Relaxed structures: TaSe2

Biaxial strain was applied to TaSe2 in the (0001) plane. Positive strain is tensile. The atoms and the rest of the lattice relaxed, so that the only stress is the imposed one.

TaSe2 (P-3m1), relaxed in LDA (VASP):
{"group": "P-3m1", "cell": {"a": 3.407, "c": 6.121}, "sites": [["Se", "2d", "1/3", "2/3", 0.2712], ["Ta", "1a", 0, 0, 0]]}

TaSe2 (P-3m1), relaxed in rev-vdW-DF2 (CP2K):
{"group": "P-3m1", "cell": {"a": 3.49, "c": 6.353}, "sites": [["Se", "2d", "1/3", "2/3", 0.2611], ["Ta", "1a", 0, 0, 0]]}

TaSe2 (P-3m1), -0.75% biaxial strain in the (0001) plane, relaxed in PBE+D3(BJ) (GPAW):
{"group": "P-3m1", "cell": {"a": 3.412, "c": 6.165}, "sites": [["Se", "2d", "1/3", "2/3", 0.2729], ["Ta", "1a", 0, 0, 0]]}

TaSe2 (P-3m1), -0.75% biaxial strain in the (0001) plane, relaxed in LDA (VASP):
{"group": "P-3m1", "cell": {"a": 3.382, "c": 6.151}, "sites": [["Se", "2d", "1/3", "2/3", 0.2717], ["Ta", "1a", 0, 0, 0]]}

TaSe2 (P-3m1), -0.75% biaxial strain in the (0001) plane, relaxed in r2SCAN+rVV10 (VASP):
{"group": "P-3m1", "cell": {"a": 3.468, "c": 6.358}, "sites": [["Se", "2d", "1/3", "2/3", 0.2588], ["Ta", "1a", 0, 0, 0]]}

TaSe2 (P-3m1), -0.75% biaxial strain in the (0001) plane, relaxed in rev-vdW-DF2 (CP2K):
{"group": "P-3m1", "cell": {"a": 3.465, "c": 6.382}, "sites": [["Se", "2d", "1/3", "2/3", 0.2617], ["Ta", "1a", 0, 0, 0]]}

TaSe2 (P-3m1), -1.5% biaxial strain in the (0001) plane, relaxed in PBE+D3(BJ) (GPAW):
{"group": "P-3m1", "cell": {"a": 3.387, "c": 6.193}, "sites": [["Se", "2d", "1/3", "2/3", 0.2735], ["Ta", "1a", 0, 0, 0]]}

TaSe2 (P-3m1), -1.5% biaxial strain in the (0001) plane, relaxed in LDA (VASP):
{"group": "P-3m1", "cell": {"a": 3.356, "c": 6.18}, "sites": [["Se", "2d", "1/3", "2/3", 0.2723], ["Ta", "1a", 0, 0, 0]]}

TaSe2 (P-3m1), -1.5% biaxial strain in the (0001) plane, relaxed in r2SCAN+rVV10 (VASP):
{"group": "P-3m1", "cell": {"a": 3.442, "c": 6.384}, "sites": [["Se", "2d", "1/3", "2/3", 0.2595], ["Ta", "1a", 0, 0, 0]]}

TaSe2 (P-3m1), -1.5% biaxial strain in the (0001) plane, relaxed in rev-vdW-DF2 (CP2K):
{"group": "P-3m1", "cell": {"a": 3.438, "c": 6.415}, "sites": [["Se", "2d", "1/3", "2/3", 0.2623], ["Ta", "1a", 0, 0, 0]]}

TaSe2 (P-3m1), -2.25% biaxial strain in the (0001) plane, relaxed in PBE+D3(BJ) (GPAW):
{"group": "P-3m1", "cell": {"a": 3.361, "c": 6.218}, "sites": [["Se", "2d", "1/3", "2/3", 0.2742], ["Ta", "1a", 0, 0, 0]]}

TaSe2 (P-3m1), -2.25% biaxial strain in the (0001) plane, relaxed in LDA (VASP):
{"group": "P-3m1", "cell": {"a": 3.331, "c": 6.207}, "sites": [["Se", "2d", "1/3", "2/3", 0.2729], ["Ta", "1a", 0, 0, 0]]}

TaSe2 (P-3m1), -2.25% biaxial strain in the (0001) plane, relaxed in r2SCAN+rVV10 (VASP):
{"group": "P-3m1", "cell": {"a": 3.415, "c": 6.412}, "sites": [["Se", "2d", "1/3", "2/3", 0.2602], ["Ta", "1a", 0, 0, 0]]}

TaSe2 (P-3m1), -2.25% biaxial strain in the (0001) plane, relaxed in rev-vdW-DF2 (CP2K):
{"group": "P-3m1", "cell": {"a": 3.412, "c": 6.448}, "sites": [["Se", "2d", "1/3", "2/3", 0.2628], ["Ta", "1a", 0, 0, 0]]}

TaSe2 (P-3m1), -2.25% biaxial strain in the (0001) plane, other dimensions held, relaxed in PBE+D3(BJ) (GPAW):
{"group": "P-3m1", "cell": {"a": 3.361, "c": 6.14}, "sites": [["Se", "2d", "1/3", "2/3", 0.2771], ["Ta", "1a", 0, 0, 0]]}

TaSe2 (P-3m1), -2.25% biaxial strain in the (0001) plane, other dimensions held, relaxed in LDA (VASP):
{"group": "P-3m1", "cell": {"a": 3.331, "c": 6.121}, "sites": [["Se", "2d", "1/3", "2/3", 0.2762], ["Ta", "1a", 0, 0, 0]]}

TaSe2 (P-3m1), -2.25% biaxial strain in the (0001) plane, other dimensions held, relaxed in r2SCAN+rVV10 (VASP):
{"group": "P-3m1", "cell": {"a": 3.415, "c": 6.331}, "sites": [["Se", "2d", "1/3", "2/3", 0.2632], ["Ta", "1a", 0, 0, 0]]}

TaSe2 (P-3m1), -2.25% biaxial strain in the (0001) plane, other dimensions held, relaxed in rev-vdW-DF2 (CP2K):
{"group": "P-3m1", "cell": {"a": 3.412, "c": 6.351}, "sites": [["Se", "2d", "1/3", "2/3", 0.2663], ["Ta", "1a", 0, 0, 0]]}
